Relaxed structures: MgPb3Sn2S6

Biaxial strain was applied to MgPb3Sn2S6 in the (0001) plane. Positive strain is tensile. The atoms and the rest of the lattice relaxed, so that the only stress is the imposed one.

MgPb3Sn2S6 (P3m1), relaxed in SG4 (VASP):
{"group": "P3m1", "cell": {"a": 4.032, "c": 19.989}, "sites": [["Mg", "1a", 0, 0, 0.0015], ["Pb", "1b", "1/3", "2/3", 0.1595], ["Pb", "1b", "1/3", "2/3", 0.6677], ["Pb", "1c", "2/3", "1/3", 0.8438], ["S", "1a", 0, 0, 0.2483], ["S", "1a", 0, 0, 0.7559], ["S", "1b", "1/3", "2/3", 0.4138], ["S", "1b", "1/3", "2/3", 0.9348], ["S", "1c", "2/3", "1/3", 0.0688], ["S", "1c", "2/3", "1/3", 0.5788], ["Sn", "1a", 0, 0, 0.4965], ["Sn", "1c", "2/3", "1/3", 0.3307]]}

MgPb3Sn2S6 (P3m1), -0.5% biaxial strain in the (0001) plane, relaxed in r2SCAN (VASP):
{"group": "P3m1", "cell": {"a": 4.063, "c": 20.389}, "sites": [["Mg", "1a", 0, 0, 0.0014], ["Pb", "1b", "1/3", "2/3", 0.159], ["Pb", "1b", "1/3", "2/3", 0.6681], ["Pb", "1c", "2/3", "1/3", 0.8439], ["S", "1a", 0, 0, 0.2477], ["S", "1a", 0, 0, 0.7562], ["S", "1b", "1/3", "2/3", 0.4138], ["S", "1b", "1/3", "2/3", 0.9348], ["S", "1c", "2/3", "1/3", 0.0686], ["S", "1c", "2/3", "1/3", 0.5795], ["Sn", "1a", 0, 0, 0.4968], ["Sn", "1c", "2/3", "1/3", 0.3303]]}

MgPb3Sn2S6 (P3m1), -0.5% biaxial strain in the (0001) plane, relaxed in PBEsol (VASP):
{"group": "P3m1", "cell": {"a": 4.026, "c": 20.134}, "sites": [["Mg", "1a", 0, 0, 0.0014], ["Pb", "1b", "1/3", "2/3", 0.1593], ["Pb", "1b", "1/3", "2/3", 0.668], ["Pb", "1c", "2/3", "1/3", 0.8437], ["S", "1a", 0, 0, 0.248], ["S", "1a", 0, 0, 0.756], ["S", "1b", "1/3", "2/3", 0.4138], ["S", "1b", "1/3", "2/3", 0.9345], ["S", "1c", "2/3", "1/3", 0.0688], ["S", "1c", "2/3", "1/3", 0.5793], ["Sn", "1a", 0, 0, 0.4968], ["Sn", "1c", "2/3", "1/3", 0.3305]]}

MgPb3Sn2S6 (P3m1), -0.5% biaxial strain in the (0001) plane, relaxed in SG4 (VASP):
{"group": "P3m1", "cell": {"a": 4.013, "c": 20.092}, "sites": [["Mg", "1a", 0, 0, 0.0015], ["Pb", "1b", "1/3", "2/3", 0.1594], ["Pb", "1b", "1/3", "2/3", 0.6677], ["Pb", "1c", "2/3", "1/3", 0.8438], ["S", "1a", 0, 0, 0.2483], ["S", "1a", 0, 0, 0.7559], ["S", "1b", "1/3", "2/3", 0.4138], ["S", "1b", "1/3", "2/3", 0.9348], ["S", "1c", "2/3", "1/3", 0.0687], ["S", "1c", "2/3", "1/3", 0.5788], ["Sn", "1a", 0, 0, 0.4965], ["Sn", "1c", "2/3", "1/3", 0.3307]]}

MgPb3Sn2S6 (P3m1), -1% biaxial strain in the (0001) plane, relaxed in r2SCAN (VASP):
{"group": "P3m1", "cell": {"a": 4.043, "c": 20.485}, "sites": [["Mg", "1a", 0, 0, 0.0014], ["Pb", "1b", "1/3", "2/3", 0.1589], ["Pb", "1b", "1/3", "2/3", 0.6682], ["Pb", "1c", "2/3", "1/3", 0.844], ["S", "1a", 0, 0, 0.2477], ["S", "1a", 0, 0, 0.7562], ["S", "1b", "1/3", "2/3", 0.4138], ["S", "1b", "1/3", "2/3", 0.9348], ["S", "1c", "2/3", "1/3", 0.0685], ["S", "1c", "2/3", "1/3", 0.5794], ["Sn", "1a", 0, 0, 0.4968], ["Sn", "1c", "2/3", "1/3", 0.3303]]}

MgPb3Sn2S6 (P3m1), -1% biaxial strain in the (0001) plane, relaxed in PBEsol (VASP):
{"group": "P3m1", "cell": {"a": 4.006, "c": 20.245}, "sites": [["Mg", "1a", 0, 0, 0.0014], ["Pb", "1b", "1/3", "2/3", 0.1592], ["Pb", "1b", "1/3", "2/3", 0.668], ["Pb", "1c", "2/3", "1/3", 0.8437], ["S", "1a", 0, 0, 0.2479], ["S", "1a", 0, 0, 0.7561], ["S", "1b", "1/3", "2/3", 0.4138], ["S", "1b", "1/3", "2/3", 0.9346], ["S", "1c", "2/3", "1/3", 0.0687], ["S", "1c", "2/3", "1/3", 0.5793], ["Sn", "1a", 0, 0, 0.4968], ["Sn", "1c", "2/3", "1/3", 0.3305]]}

MgPb3Sn2S6 (P3m1), -1% biaxial strain in the (0001) plane, relaxed in SG4 (VASP):
{"group": "P3m1", "cell": {"a": 3.993, "c": 20.21}, "sites": [["Mg", "1a", 0, 0, 0.0015], ["Pb", "1b", "1/3", "2/3", 0.1593], ["Pb", "1b", "1/3", "2/3", 0.6677], ["Pb", "1c", "2/3", "1/3", 0.8439], ["S", "1a", 0, 0, 0.2482], ["S", "1a", 0, 0, 0.7561], ["S", "1b", "1/3", "2/3", 0.4137], ["S", "1b", "1/3", "2/3", 0.935], ["S", "1c", "2/3", "1/3", 0.0687], ["S", "1c", "2/3", "1/3", 0.5788], ["Sn", "1a", 0, 0, 0.4965], ["Sn", "1c", "2/3", "1/3", 0.3307]]}

MgPb3Sn2S6 (P3m1), -1.5% biaxial strain in the (0001) plane, relaxed in r2SCAN (VASP):
{"group": "P3m1", "cell": {"a": 4.022, "c": 20.581}, "sites": [["Mg", "1a", 0, 0, 0.0013], ["Pb", "1b", "1/3", "2/3", 0.1589], ["Pb", "1b", "1/3", "2/3", 0.6682], ["Pb", "1c", "2/3", "1/3", 0.844], ["S", "1a", 0, 0, 0.2477], ["S", "1a", 0, 0, 0.7563], ["S", "1b", "1/3", "2/3", 0.4137], ["S", "1b", "1/3", "2/3", 0.9349], ["S", "1c", "2/3", "1/3", 0.0684], ["S", "1c", "2/3", "1/3", 0.5794], ["Sn", "1a", 0, 0, 0.4968], ["Sn", "1c", "2/3", "1/3", 0.3302]]}

MgPb3Sn2S6 (P3m1), -1.5% biaxial strain in the (0001) plane, relaxed in PBEsol (VASP):
{"group": "P3m1", "cell": {"a": 3.986, "c": 20.352}, "sites": [["Mg", "1a", 0, 0, 0.0014], ["Pb", "1b", "1/3", "2/3", 0.1592], ["Pb", "1b", "1/3", "2/3", 0.668], ["Pb", "1c", "2/3", "1/3", 0.8438], ["S", "1a", 0, 0, 0.2478], ["S", "1a", 0, 0, 0.7562], ["S", "1b", "1/3", "2/3", 0.4137], ["S", "1b", "1/3", "2/3", 0.9347], ["S", "1c", "2/3", "1/3", 0.0687], ["S", "1c", "2/3", "1/3", 0.5792], ["Sn", "1a", 0, 0, 0.4968], ["Sn", "1c", "2/3", "1/3", 0.3305]]}

MgPb3Sn2S6 (P3m1), -1.5% biaxial strain in the (0001) plane, relaxed in SG4 (VASP):
{"group": "P3m1", "cell": {"a": 3.973, "c": 20.315}, "sites": [["Mg", "1a", 0, 0, 0.0015], ["Pb", "1b", "1/3", "2/3", 0.1592], ["Pb", "1b", "1/3", "2/3", 0.6678], ["Pb", "1c", "2/3", "1/3", 0.8439], ["S", "1a", 0, 0, 0.2482], ["S", "1a", 0, 0, 0.7561], ["S", "1b", "1/3", "2/3", 0.4137], ["S", "1b", "1/3", "2/3", 0.9351], ["S", "1c", "2/3", "1/3", 0.0686], ["S", "1c", "2/3", "1/3", 0.5788], ["Sn", "1a", 0, 0, 0.4965], ["Sn", "1c", "2/3", "1/3", 0.3307]]}

MgPb3Sn2S6 (P3m1), -1.5% biaxial strain in the (0001) plane, other dimensions held, relaxed in r2SCAN (VASP):
{"group": "P3m1", "cell": {"a": 4.022, "c": 20.293}, "sites": [["Mg", "1a", 0, 0, 0.0014], ["Pb", "1b", "1/3", "2/3", 0.159], ["Pb", "1b", "1/3", "2/3", 0.6681], ["Pb", "1c", "2/3", "1/3", 0.844], ["S", "1a", 0, 0, 0.2479], ["S", "1a", 0, 0, 0.7562], ["S", "1b", "1/3", "2/3", 0.4137], ["S", "1b", "1/3", "2/3", 0.935], ["S", "1c", "2/3", "1/3", 0.0684], ["S", "1c", "2/3", "1/3", 0.5792], ["Sn", "1a", 0, 0, 0.4967], ["Sn", "1c", "2/3", "1/3", 0.3304]]}

MgPb3Sn2S6 (P3m1), -1.5% biaxial strain in the (0001) plane, other dimensions held, relaxed in PBEsol (VASP):
{"group": "P3m1", "cell": {"a": 3.986, "c": 20.033}, "sites": [["Mg", "1a", 0, 0, 0.0014], ["Pb", "1b", "1/3", "2/3", 0.1592], ["Pb", "1b", "1/3", "2/3", 0.668], ["Pb", "1c", "2/3", "1/3", 0.8439], ["S", "1a", 0, 0, 0.2479], ["S", "1a", 0, 0, 0.7562], ["S", "1b", "1/3", "2/3", 0.4137], ["S", "1b", "1/3", "2/3", 0.9349], ["S", "1c", "2/3", "1/3", 0.0685], ["S", "1c", "2/3", "1/3", 0.5791], ["Sn", "1a", 0, 0, 0.4967], ["Sn", "1c", "2/3", "1/3", 0.3306]]}

MgPb3Sn2S6 (P3m1), -1.5% biaxial strain in the (0001) plane, other dimensions held, relaxed in SG4 (VASP):
{"group": "P3m1", "cell": {"a": 3.973, "c": 19.982}, "sites": [["Mg", "1a", 0, 0, 0.0015], ["Pb", "1b", "1/3", "2/3", 0.1592], ["Pb", "1b", "1/3", "2/3", 0.6677], ["Pb", "1c", "2/3", "1/3", 0.8441], ["S", "1a", 0, 0, 0.2482], ["S", "1a", 0, 0, 0.7562], ["S", "1b", "1/3", "2/3", 0.4136], ["S", "1b", "1/3", "2/3", 0.9353], ["S", "1c", "2/3", "1/3", 0.0684], ["S", "1c", "2/3", "1/3", 0.5786], ["Sn", "1a", 0, 0, 0.4964], ["Sn", "1c", "2/3", "1/3", 0.3307]]}
